Computed properties of Hf3Ti3Mo2N8 (P2/m)

Hf3Ti3Mo2N8 was modelled from Ti3MoN4 (R-3m; itself made from TiN by substitution) by replacing 50% of the Ti by Hf in an ordered pattern.

How was it computed?
VASP relaxed the cell in r2SCAN, with PBE PAW potentials (N, Ti_sv, Mo_sv, Hf_pv), a 520 eV cutoff, Gaussian smearing of 0.1 eV. A copy was also relaxed with PBEsol (VASP).

Computing times, on virtual CPUs of a shared Intel Xeon server
Method | k-points | One run
r2SCAN (VASP) | 10×6×3 | not given
r2SCAN (GPAW) | 10×6×3 | 13 min on 8 CPUs
PBEsol (VASP) | 10×6×3 | not given
One run is the wall time to compute the 16-atom cell from scratch, at fixed geometry with those k-points, plus any analysis of its bands, orbitals and charges, which differs between methods.

A machine-learned potential finds that this structure, once disturbed, distorts and gains at least 16 meV per atom. The density of states is a broadened average over interpolated bands, and can be 20% or more from the value at the Fermi level itself.

Where are the atoms?
The crystal is monoclinic (P2/m). Its primitive cell in extended XYZ format, in Å:
16
Lattice="3.0955 0 0 0 -5.3568 0.005 0 1.795 -10.1076" pbc="T T T"
N 1.548 0.948 -8.823
N 0 -1.825 -8.791
N 1.548 -4.51 -1.28
N 0 -1.737 -1.311
N 0 0.007 -3.766
N 1.548 -2.677 -3.754
N 0 -3.568 -6.336
N 1.548 -0.885 -6.348
Hf 0 0.018 -7.62
Hf 0 -3.579 -2.482
Hf 0 -1.781 -5.051
Ti 1.548 -2.679 -7.584
Ti 1.548 -0.882 -2.518
Ti 1.548 0.898 -5.054
Mo 0 0 0
Mo 1.548 -2.678 0.003

What is known of its stability?
At 0 K, the machine-learned potential PET-OMat-S finds it unstable, with imaginary vibration at the zone centre (down to 188i cm⁻¹).

What does the calculation predict?
Formation energy (eV/atom): r2SCAN gives −1.538, PBEsol gives −1.542
Volume per atom (Å³): r2SCAN gives 10.47, PBEsol gives 10.26
Density of states within 0.4 eV of E_F (states/eV per atom): r2SCAN gives 0.47, PBEsol gives 0.48

It has no band gap in r2SCAN, and the states at the Fermi level are mainly Ti d and Mo d.